Relaxed structures: Mg4Zn4S5Se3

In Mg4Zn4S5Se3, every Zn atom was replaced by Cu, Cd or Hg. Each began in the structure of Mg4Zn4S5Se3, and the atoms and the lattice relaxed within its symmetry.

Mg4Cd4S5Se3 (R3m), held on the lattice of Mg4Zn4S5Se3, relaxed in PBEsol (VASP):
{"group": "R3m", "cell": {"a": 3.954, "c": 78.235}, "sites": [["Cd", "3a", 0, 0, 0.0002], ["Cd", "3a", 0, 0, 0.1264], ["Cd", "3a", 0, 0, 0.2918], ["Cd", "3a", 0, 0, 0.3755], ["Mg", "3a", 0, 0, 0.4992], ["Mg", "3a", 0, 0, 0.5802], ["Mg", "3a", 0, 0, 0.7522], ["Mg", "3a", 0, 0, 0.8754], ["S", "3a", 0, 0, 0.0313], ["S", "3a", 0, 0, 0.1576], ["S", "3a", 0, 0, 0.3227], ["S", "3a", 0, 0, 0.7822], ["S", "3a", 0, 0, 0.9053], ["Se", "3a", 0, 0, 0.4079], ["Se", "3a", 0, 0, 0.5307], ["Se", "3a", 0, 0, 0.6116]]}
